Relaxed structures: Ti2Nb2CN3

In Ti2Nb2CN3, one N atom in 12 (next to 2 Nb and 4 Ti) was replaced by B, O or P. All runs used one cell of 32 atoms, in which the atoms and the lattice relaxed.

B substituting for N (next to 2 Nb and 4 Ti) in Ti2Nb2CN3 (I4/mmm), 1 in 12, relaxed in LDA (VASP):
{"group": "I-42m", "cell": {"a": 6.098, "c": 17.236}, "sites": [["B", "2a", 0, 0, 0], ["C", "8i", 0.2497, 0.2497, 0.3751], ["N", "2b", 0, 0, 0.5], ["N", "4c", 0, 0.5, 0], ["N", "4d", 0, 0.5, 0.25], ["N", "4e", 0, 0, 0.2517], ["N", "8i", 0.2494, 0.2494, 0.6253], ["Nb", "4e", 0, 0, 0.1256], ["Nb", "4e", 0, 0, 0.3759], ["Nb", "8h", 0, 0.5, 0.1255], ["Ti", "8i", 0.2485, 0.2485, 0.4982], ["Ti", "8i", 0.2496, 0.2496, 0.2523]]}

O substituting for N (next to 2 Nb and 4 Ti) in Ti2Nb2CN3 (I4/mmm), 1 in 12, relaxed in LDA (VASP):
{"group": "I-42m", "cell": {"a": 6.094, "c": 17.158}, "sites": [["C", "8i", 0.2491, 0.2491, 0.8754], ["N", "2b", 0, 0, 0.5], ["N", "4c", 0, 0.5, 0], ["N", "4d", 0, 0.5, 0.25], ["N", "4e", 0, 0, 0.2503], ["N", "8i", 0.2486, 0.2486, 0.1244], ["Nb", "4e", 0, 0, 0.1305], ["Nb", "4e", 0, 0, 0.3734], ["Nb", "8h", 0, 0.5, 0.1241], ["O", "2a", 0, 0, 0], ["Ti", "8i", 0.2376, 0.2376, 0.4982], ["Ti", "8i", 0.2494, 0.2494, 0.7516]]}

P substituting for N (next to 2 Nb and 4 Ti) in Ti2Nb2CN3 (I4/mmm), 1 in 12, relaxed in LDA (VASP):
{"group": "I-42m", "cell": {"a": 6.142, "c": 17.397}, "sites": [["C", "8i", 0.2498, 0.2498, 0.3747], ["N", "2b", 0, 0, 0.5], ["N", "4c", 0, 0.5, 0], ["N", "4d", 0, 0.5, 0.25], ["N", "4e", 0, 0, 0.2544], ["N", "8i", 0.2499, 0.2499, 0.126], ["Nb", "4e", 0, 0, 0.1357], ["Nb", "4e", 0, 0, 0.3738], ["Nb", "8h", 0, 0.5, 0.125], ["P", "2a", 0, 0, 0], ["Ti", "8i", 0.2313, 0.2313, 0.4971], ["Ti", "8i", 0.2494, 0.2494, 0.7521]]}
